Zr2NiSi3 (Fmmm)

The starting structure is a calculated one from the Alexandria database (agm005817531).

How was it computed?
r2SCAN: meta-GGA DFT (VASP), gave the structure
MACE-MPA-0: machine-learned potential, relaxed for itself
vdW-DF2: plane-wave DFT (VASP), relaxed for itself

Computing times, on virtual CPUs of a shared Intel Xeon server
Method | k-points | One run
r2SCAN (VASP) | 7×7×7 | not given
r2SCAN (GPAW) | 7×7×7 | 47 min on 8 CPUs
vdW-DF2 (VASP) | 7×7×7 | not given
MACE-MPA-0 | n/a | under 1 s on 1 CPU
PBEsol+DMFT (w2dynamics) | 8×8×8 | not given
One run is the wall time to compute the 12-atom cell from scratch, at fixed geometry with those k-points, plus any analysis of its bands, orbitals and charges, which differs between methods. DMFT's k-points and times are for primitive cells, which can have fewer atoms, and one run covers its bands and all the iterations of its loop.

The properties listed below are for a state with no moment on Ni. vdW-DF2 is the second nonlocal van der Waals functional, made for molecules. The density of states is a broadened average over interpolated bands, and can be 20% or more from the value at the Fermi level itself.

Where are the atoms?
Orthorhombic, Fmmm (No. 69), with a = 7.398 Å, b = 7.700 Å, c = 13.335 Å
Si 8i (0, 0, 0.1730), 16m (0, 0.259, 0.0862)
Ni 8i (0, 0, 0.3341)
Zr 8f (1/4, 1/4, 1/4), 8g (0.240, 0, 0)

What does the calculation predict?
Property | Method and value
Formation energy (eV/atom) | r2SCAN gives −0.808, MACE-MPA-0 gives −0.757, vdW-DF2 gives −0.484
Volume per atom (Å³) | r2SCAN gives 15.82, MACE-MPA-0 gives 15.97, vdW-DF2 gives 16.90
Bulk modulus (GPa) | MACE-MPA-0 gives 140
Density of states within 0.4 eV of E_F (states/eV per atom) | r2SCAN gives 0.26, vdW-DF2 gives 0.32

It has no band gap in r2SCAN, and the states at the Fermi level are mainly Zr d and Ni d. Dynamical mean-field theory (PBEsol+DMFT in w2dynamics; U = 8.5 eV and J = 0.93 eV on Ni d) describes the paramagnet at 600 K. Such results depend on U and J. The paramagnet is a Fermi liquid. It has a mass enhancement of 1.0 and no large unscreened d moment.

What is known of its stability?
At 0 K, MACE-MPA-0 finds no imaginary vibration in a supercell of 24 atoms.